Relaxed structures: MnNi2Zn

Films of MnNi2Zn with (110) faces were cut to different thicknesses. Each has the bulk's composition, and bare surfaces. The in-plane lattice was held at the bulk's, and all atoms relaxed.

MnNi2Zn (Fm-3m), spin-polarized, relaxed in r2SCAN:
{"group": "Fm-3m", "cell": {"a": 5.751}, "sites": [["Mn", "4a", 0, 0, 0], ["Ni", "8c", 0.25, 0.25, 0.25], ["Zn", "4b", 0, 0, 0.5]]}

MnNi2Zn (Fm-3m), spin-polarized, relaxed in r2SCAN+rVV10:
{"group": "Fm-3m", "cell": {"a": 5.729}, "sites": [["Mn", "4a", 0, 0, 0], ["Ni", "8c", 0.25, 0.25, 0.25], ["Zn", "4b", 0, 0, 0.5]]}

The (110) surface of MnNi2Zn (Fm-3m), 4.0 Å film, spin-polarized, relaxed in r2SCAN:
8
Lattice="4.0668 0 0 0 5.7513 0 0 0 15.0111" pbc="T T F"
Mn 2.033 2.876 6.212
Zn 2.033 0 6.335
Ni 0 1.34 6.749
Ni 0 4.411 6.749
Ni 2.033 1.535 8.262
Ni 2.033 4.216 8.262
Zn 0 2.876 8.676
Mn 0 0 8.8

The (110) surface of MnNi2Zn (Fm-3m), 4.0 Å film, spin-polarized, relaxed in PBEsol:
8
Lattice="4.0219 0 0 0 5.6878 0 0 0 15.0111" pbc="T T F"
Zn 2.011 0 6.318
Mn 2.011 2.844 6.334
Ni 0 1.377 6.707
Ni 0 4.311 6.707
Ni 2.011 1.467 8.304
Ni 2.011 4.221 8.304
Mn 0 0 8.677
Zn 0 2.844 8.693

The (110) surface of MnNi2Zn (Fm-3m), 6.0 Å film, spin-polarized, relaxed in r2SCAN:
12
Lattice="4.0668 0 0 0 5.7513 0 0 0 17.0221" pbc="T T F"
Zn 2.033 0 6.424
Mn 2.033 2.876 6.436
Ni 0 1.393 6.584
Ni 0 4.359 6.584
Mn 0 0 8.511
Ni 2.033 1.437 8.511
Zn 0 2.876 8.511
Ni 2.033 4.315 8.511
Ni 0 1.393 10.438
Ni 0 4.359 10.438
Zn 2.033 0 10.598
Mn 2.033 2.876 10.586

The (110) surface of MnNi2Zn (Fm-3m), 6.0 Å film, spin-polarized, relaxed in PBEsol:
12
Lattice="4.0219 0 0 0 5.6878 0 0 0 17.0221" pbc="T T F"
Zn 2.011 0 6.399
Mn 2.011 2.844 6.49
Ni 0 1.39 6.594
Ni 0 4.298 6.594
Mn 0 0 8.511
Ni 2.011 1.399 8.511
Zn 0 2.844 8.511
Ni 2.011 4.289 8.511
Ni 0 1.39 10.428
Ni 0 4.298 10.428
Mn 2.011 2.844 10.532
Zn 2.011 0 10.623

The (110) surface of MnNi2Zn (Fm-3m), 6.0 Å film, spin-polarized, relaxed in r2SCAN+rVV10:
12
Lattice="4.0507 0 0 0 5.7286 0 0 0 17.0221" pbc="T T F"
Zn 2.025 0 6.426
Mn 2.025 2.864 6.437
Ni 0 1.388 6.587
Ni 0 4.341 6.587
Mn 0 0 8.511
Ni 2.025 1.431 8.511
Zn 0 2.864 8.511
Ni 2.025 4.298 8.511
Ni 0 1.388 10.435
Ni 0 4.341 10.435
Zn 2.025 0 10.596
Mn 2.025 2.864 10.586

The (110) surface of MnNi2Zn (Fm-3m), 8.0 Å film, spin-polarized, relaxed in r2SCAN:
16
Lattice="4.0668 0 0 0 5.7513 0 0 0 19.0332" pbc="T T F"
Zn 2.033 0 6.347
Mn 2.033 2.876 6.369
Ni 0 1.374 6.614
Ni 0 4.377 6.614
Ni 2.033 1.433 8.425
Ni 2.033 4.318 8.425
Zn 0 2.876 8.545
Mn 0 0 8.581
Zn 2.033 0 10.489
Mn 2.033 2.876 10.452
Ni 0 1.443 10.608
Ni 0 4.309 10.608
Ni 2.033 1.502 12.419
Ni 2.033 4.25 12.419
Mn 0 0 12.664
Zn 0 2.876 12.686

The (110) surface of MnNi2Zn (Fm-3m), 8.0 Å film, spin-polarized, relaxed in PBEsol:
16
Lattice="4.0219 0 0 0 5.6878 0 0 0 19.0332" pbc="T T F"
Zn 2.011 0 6.33
Mn 2.011 2.844 6.419
Ni 0 1.378 6.641
Ni 0 4.31 6.641
Ni 2.011 1.417 8.43
Ni 2.011 4.271 8.43
Mn 0 0 8.576
Zn 0 2.844 8.575
Zn 2.011 0 10.458
Mn 2.011 2.844 10.457
Ni 0 1.427 10.604
Ni 0 4.261 10.604
Ni 2.011 1.466 12.392
Ni 2.011 4.222 12.392
Mn 0 0 12.615
Zn 0 2.844 12.703

The (110) surface of MnNi2Zn (Fm-3m), 8.0 Å film, spin-polarized, relaxed in r2SCAN+rVV10:
16
Lattice="4.0507 0 0 0 5.7286 0 0 0 19.0332" pbc="T T F"
Zn 2.025 0 6.35
Mn 2.025 2.864 6.37
Ni 0 1.37 6.623
Ni 0 4.358 6.623
Ni 2.025 1.428 8.426
Ni 2.025 4.301 8.426
Mn 0 0 8.585
Zn 0 2.864 8.551
Mn 2.025 2.864 10.448
Zn 2.025 0 10.483
Ni 0 1.437 10.607
Ni 0 4.292 10.607
Ni 2.025 1.494 12.411
Ni 2.025 4.234 12.411
Mn 0 0 12.663
Zn 0 2.864 12.684
